Relaxed structures: Mg2HgS3

The amount of Cd in Mg2HgS3 was varied, by putting it in place of one Hg atom in cells of 48 and 24 atoms. In each cell the atoms and the lattice relaxed.

Mg2HgS3 (Fdd2), relaxed in r2SCAN+D4:
{"group": "Fdd2", "cell": {"a": 8.088, "b": 24.264, "c": 11.466}, "sites": [["Hg", "16b", 0.0003, 0.1689, 0.001], ["Mg", "8a", 0, 0, 0.5014], ["Mg", "8a", 0, 0, 0.9998], ["Mg", "16b", 0.0016, 0.3343, 0.0021], ["S", "16b", 0, 0.2453, 0.6316], ["S", "16b", 0.0092, 0.0827, 0.6224], ["S", "16b", 0.0105, 0.419, 0.6249]]}

Cd substituting for Hg in Mg2HgS3 (Fdd2), 12.5% Cd, relaxed in HSE06:
48
Lattice="8.1151 0 0.0015 -0.0021 -0.0001 -11.5 0.0011 12.171 5.7501" pbc="T T T"
S 6.084 0.099 -10.13
Hg 2.025 1.979 -8.639
Mg 6.096 2.051 -8.648
S -0.002 5.984 -7.257
S 4.055 6.189 -7.258
S 4.133 1.98 -7.189
S 8.046 2.016 -7.161
Mg -0.002 0 -5.766
Mg 4.055 0.002 -5.754
Mg 0.01 4.036 -5.772
Hg 4.055 4.11 -5.762
Hg 0.002 8.064 -5.759
Mg 4.046 8.136 -5.771
S 2.028 0.102 -4.384
S 2.027 12.068 -4.383
S 1.96 4.07 -4.285
S 6.161 4.107 -4.311
S 2.097 8.101 -4.283
S 6.009 8.062 -4.31
Mg 2.039 2.048 -2.897
Hg 6.084 1.974 -2.887
Mg 2.032 6.084 -2.887
Mg 6.082 6.082 -2.873
Mg 2.017 10.123 -2.895
Hg 6.083 10.191 -2.88
S 4.058 6 -1.496
S 8.114 6.19 -1.507
S 0.075 1.977 -1.437
S 3.989 2.016 -1.411
S 0.066 10.153 -1.409
S 3.975 10.186 -1.428
Mg 4.058 0 -0.015
Mg 4.069 4.039 -0.027
Hg 8.113 4.11 -0.012
Cd 4.061 8.073 -0.013
Mg 8.104 8.134 -0.011
S 2.106 4.109 1.436
S 1.967 8.057 1.426
S 6.085 12.066 1.367
S 6.018 4.072 1.464
S 6.141 8.101 1.457
Mg 2.027 6.087 2.874
Mg 6.088 6.089 2.86
Mg 6.081 10.117 2.853
Hg 2.036 10.186 2.856
S 4.129 10.155 4.338
S 8.045 10.191 4.311
Mg 0.001 12.168 5.748

Cd substituting for Hg in Mg2HgS3 (Fdd2), 12.5% Cd, relaxed in PBEsol:
48
Lattice="8.0769 0 0.0019 -0.0027 0 -11.4641 0.0014 12.1137 5.732" pbc="T T T"
S 6.052 0.088 -10.093
Hg 2.021 1.97 -8.609
Mg 6.071 2.04 -8.624
S 4.11 1.978 -7.165
S 8.072 5.965 -7.23
S 4.038 6.152 -7.231
S 8.016 2.008 -7.144
Mg 0.013 4.018 -5.756
Mg 4.023 8.098 -5.755
Mg 4.036 0.002 -5.733
Mg 8.074 0.001 -5.749
Hg 4.041 4.09 -5.741
Hg 8.073 8.028 -5.738
Mg 8.075 12.11 -5.729
S 2.015 0.093 -4.366
S 2.019 12.019 -4.365
S 1.959 4.051 -4.276
S 6.129 4.08 -4.295
S 5.983 8.031 -4.295
S 2.077 8.063 -4.276
Mg 2.032 2.038 -2.889
Hg 6.062 1.965 -2.875
Mg 2.023 6.056 -2.879
Mg 6.052 6.054 -2.86
Mg 2.004 10.075 -2.888
Hg 6.048 10.14 -2.867
S 4.036 5.986 -1.483
S 0.001 6.153 -1.499
S 0.071 1.974 -1.43
S 3.979 2.008 -1.412
S 0.057 10.104 -1.41
S 3.958 10.129 -1.419
Mg 4.039 0 -0.017
Mg 4.053 4.022 -0.029
Hg 0.004 4.09 -0.011
Cd 4.039 8.038 -0.012
Mg 8.064 8.095 -0.012
S 2.093 4.082 1.433
S 1.965 8.025 1.419
S 6.1 8.063 1.443
S 6.058 12.017 1.367
S 5.998 4.052 1.453
Mg 6.059 6.06 2.848
Hg 2.024 10.135 2.846
Mg 6.05 10.069 2.842
Mg 2.018 6.059 2.867
S 4.102 10.107 4.319
S 8.012 10.136 4.297

Cd substituting for Hg in Mg2HgS3 (Fdd2), 12.5% Cd, relaxed in r2SCAN:
48
Lattice="8.1165 0.0001 0.0016 -0.0022 0.0001 -11.498 0.0013 12.1735 5.7489" pbc="T T T"
S 6.085 0.106 -10.132
Hg 2.024 1.978 -8.638
Mg 6.099 2.053 -8.648
S 8.114 5.978 -7.26
S 4.056 6.198 -7.261
S 4.14 1.974 -7.187
S 8.041 2.016 -7.155
Mg 4.056 0.001 -5.751
Mg 8.115 0.001 -5.763
Mg 0.012 4.036 -5.772
Hg 4.054 4.112 -5.761
Hg 0.003 8.064 -5.758
Mg 4.044 8.14 -5.772
Mg -0.001 12.17 -5.748
S 2.028 0.11 -4.387
S 2.028 12.062 -4.386
S 1.954 4.073 -4.28
S 6.168 4.113 -4.309
S 2.103 8.102 -4.279
S 6.003 8.058 -4.309
Hg 6.085 1.973 -2.887
Mg 2.041 2.051 -2.898
Mg 2.033 6.086 -2.885
Mg 6.082 6.084 -2.869
Mg 2.016 10.123 -2.895
Hg 6.085 10.195 -2.879
S 4.058 6 -1.496
S 8.115 6.2 -1.511
S 0.082 1.971 -1.435
S 3.984 2.016 -1.407
S 0.072 10.156 -1.404
S 3.97 10.188 -1.424
Mg 4.059 0 -0.015
Mg 4.072 4.04 -0.029
Hg 8.114 4.112 -0.012
Cd 4.063 8.074 -0.013
Mg 8.104 8.137 -0.012
S 2.113 4.115 1.437
S 1.965 8.053 1.423
S 6.086 12.06 1.362
S 6.012 4.074 1.467
S 6.143 8.101 1.456
Mg 2.028 6.089 2.876
Mg 6.089 6.091 2.859
Mg 6.08 10.116 2.85
Hg 2.039 10.189 2.854
S 4.136 10.159 4.341
S 8.041 10.198 4.309

Cd substituting for Hg in Mg2HgS3 (Fdd2), 25% Cd, relaxed in HSE06:
24
Lattice="-4.0588 -0.0001 -5.7497 4.0546 -0.0001 -5.7468 -4.0568 -12.1695 -0.0017" pbc="T T T"
S -1.956 -8.062 -10.061
S -2.095 -4.114 -10.07
Hg -2.033 -10.194 -8.638
Mg -2.037 -6.086 -8.623
Hg -2.029 -1.987 -8.636
S -0.004 -5.979 -7.257
S -4.128 -10.154 -7.162
S -4.06 -6.169 -7.246
S 0.066 -2.018 -7.158
Mg -4.047 -8.131 -5.777
Hg -0.004 -8.059 -5.762
Cd -4.054 -4.097 -5.761
Mg -0.012 -4.036 -5.761
Mg -0.002 0 -5.765
S -2.031 -12.072 -4.381
S -2.032 -0.105 -4.384
S -2.099 -8.098 -4.286
S -1.975 -4.07 -4.292
Mg -2.019 -10.121 -2.899
Mg -2.024 -6.083 -2.889
Mg -2.036 -2.052 -2.896
S -3.982 -10.191 -1.44
S -0.077 -1.987 -1.432
Mg -0.002 -0.001 -0.006

Cd substituting for Hg in Mg2HgS3 (Fdd2), 25% Cd, relaxed in PBEsol:
24
Lattice="-4.0396 -0.0001 -5.732 4.0343 0 -5.7282 -4.0371 -12.1111 -0.002" pbc="T T T"
S -1.95 -8.031 -10.027
S -2.078 -4.089 -10.042
Hg -2.018 -10.145 -8.608
Mg -2.029 -6.056 -8.593
Hg -2.024 -1.983 -8.608
S -4.044 -6.125 -7.216
S -0.003 -5.958 -7.23
S -4.101 -10.103 -7.145
S 0.057 -2.009 -7.14
Mg -4.025 -8.089 -5.762
Hg 0.001 -8.02 -5.74
Cd -4.038 -4.074 -5.743
Mg -0.016 -4.017 -5.744
Mg -0.003 0.001 -5.749
S -2.025 -12.024 -4.362
S -2.022 -0.097 -4.366
S -2.082 -8.06 -4.278
S -1.978 -4.05 -4.287
Mg -2.006 -10.073 -2.893
Mg -2.015 -6.053 -2.881
Mg -2.029 -2.043 -2.89
S -3.966 -10.135 -1.433
S -0.073 -1.988 -1.425
Mg -0.003 -0.002 -0.003

Cd substituting for Hg in Mg2HgS3 (Fdd2), 25% Cd, relaxed in r2SCAN:
24
Lattice="-4.0591 -0.0001 -5.7484 4.0548 0.0001 -5.7454 -4.0572 -12.1709 -0.0016" pbc="T T T"
S -1.95 -8.058 -10.057
S -2.097 -4.12 -10.071
Hg -2.034 -10.197 -8.636
Mg -2.038 -6.085 -8.618
Hg -2.028 -1.988 -8.634
S -0.005 -5.972 -7.259
S -4.135 -10.154 -7.156
S -4.061 -6.171 -7.245
S 0.073 -2.017 -7.152
Mg -4.046 -8.131 -5.778
Hg -0.005 -8.059 -5.761
Cd -4.054 -4.098 -5.76
Mg -0.014 -4.035 -5.76
Mg -0.003 0.001 -5.763
S -2.032 -12.066 -4.384
S -2.033 -0.114 -4.387
S -2.106 -8.098 -4.281
S -1.974 -4.071 -4.291
Mg -2.017 -10.12 -2.9
Mg -2.024 -6.082 -2.887
Mg -2.037 -2.055 -2.897
S -3.976 -10.198 -1.438
S -0.083 -1.988 -1.428
Mg -0.002 -0.003 -0.004

Cd substituting for Hg in Mg2HgS3 (Fdd2), 25% Cd, relaxed in r2SCAN+D4:
24
Lattice="-4.0448 -0.0001 -5.7288 4.0402 0.0001 -5.7255 -4.0427 -12.1277 -0.0016" pbc="T T T"
S -1.942 -8.029 -10.022
S -2.091 -4.106 -10.036
Hg -2.027 -10.163 -8.607
Mg -2.031 -6.064 -8.588
Hg -2.02 -1.979 -8.605
S -4.047 -6.151 -7.221
S -0.005 -5.948 -7.235
S -4.121 -10.119 -7.131
S 0.073 -2.009 -7.127
Mg -4.032 -8.103 -5.758
Hg -0.005 -8.028 -5.741
Cd -4.039 -4.085 -5.74
Mg -0.015 -4.019 -5.74
Mg -0.003 0.001 -5.743
S -2.025 -12.021 -4.37
S -2.026 -0.116 -4.373
S -2.1 -8.068 -4.266
S -1.967 -4.058 -4.276
Mg -2.01 -10.083 -2.89
Mg -2.017 -6.061 -2.877
Mg -2.03 -2.049 -2.887
S -3.961 -10.162 -1.432
S -0.084 -1.981 -1.423
Mg -0.002 -0.003 -0.003
